Crystal record: BaCaVO4 (I4mm)

This crystal was derived from SrCaVO4 (I4mm; itself made from Sr2VO4 by substitution) by replacing Sr by Ba.

LDA: plane-wave DFT (Quantum ESPRESSO), gave the structure
PET-OMat-S: machine-learned potential, relaxed for itself

Computing times, on virtual CPUs of a shared server
Method | k-points | One run
LDA (Quantum ESPRESSO) | 10×10×10 | 4.8 min on 8 CPUs
r2SCAN+rVV10 (VASP) | 10×10×10 | not given
PET-OMat-S | n/a | under 1 s on 1 CPU
One run is the wall time to compute the 7-atom cell from scratch, at fixed geometry with those k-points, plus any analysis of its bands, orbitals and charges, which differs between methods.

A machine-learned potential finds that this structure, once disturbed, distorts and gains at least 9 meV per atom. The density of states is a broadened average over interpolated bands, and can be 20% or more from the value at the Fermi level itself. LDA often misses the gap of magnetic compounds like this one. The spins were started parallel, and another order may lie lower.

Tetragonal, I4mm (No. 107), with a = 3.772 Å, c = 12.572 Å
O 2a (0, 0, 0.1533), 2a (0, 0, 0.8426), 4b (0, 1/2, 0.0072)
Ca 2a (0, 0, 0.6366)
V 2a (0, 0, 0.0033)
Ba 2a (0, 0, 0.3499)

At 0 K, PET-OMat-S finds it unstable, with imaginary vibration at the zone centre (down to 54i cm⁻¹).

Property | LDA | PET-OMat-S
Formation energy (eV/atom) | −3.064 | n/a
Spin moment per atom (μB) | 0.11 | n/a
Volume per atom (Å³) | 12.78 | 14.48
Density of states at E_F (states/eV per atom) | 0.36 | n/a

It has no band gap in LDA, and the states at the Fermi level are mainly V d.